Relaxed structures: Cd4SeTe3

The amount of V in Cd4SeTe3 was varied, by putting it in place of one Cd atom (site 1 of 4) in cells of 32 and 8 atoms. In each cell the atoms and the lattice relaxed.

V substituting for Cd (site 1 of 4) in Cd4SeTe3 (R3m), 6.25% V, spin-polarized, relaxed in PBEsol (Quantum ESPRESSO):
{"group": "R3m", "cell": {"a": 9.04, "c": 44.114}, "sites": [["Cd", "3a", 0, 0, 0.246], ["Cd", "3a", 0, 0, 0.5042], ["Cd", "3a", 0, 0, 0.7513], ["Cd", "9b", 0.0001, 0.5, 0.504], ["Cd", "9b", 0.0008, 0.5004, 0.7505], ["Cd", "9b", 0.1668, 0.3337, 0.3317], ["Cd", "9b", 0.1693, 0.3386, 0.5802], ["Se", "3a", 0, 0, 0.1864], ["Se", "9b", 0.1673, 0.3346, 0.5204], ["Te", "3a", 0, 0, 0.4395], ["Te", "3a", 0, 0, 0.6878], ["Te", "3a", 0, 0, 0.94], ["Te", "9b", 0.0116, 0.5058, 0.6863], ["Te", "9b", 0.1667, 0.3333, 0.2684], ["Te", "9b", 0.1669, 0.3339, 0.7733], ["V", "3a", 0, 0, 0.0006]]}

V substituting for Cd (site 1 of 4) in Cd4SeTe3 (R3m), 25% V, spin-polarized, relaxed in PBEsol (Quantum ESPRESSO):
8
Lattice="2.2343 -3.8698 0 -2.2343 -3.8698 0 0 2.5799 -14.5498" pbc="T T T"
V 0 -5.16 -14.536
Te 0 0 -13.81
Cd 0 0 -10.974
Te 0 -2.58 -9.939
Cd 0 -2.58 -7.108
Se 0 -5.16 -6.363
Cd 0 -5.16 -3.728
Te 0 0 -2.654
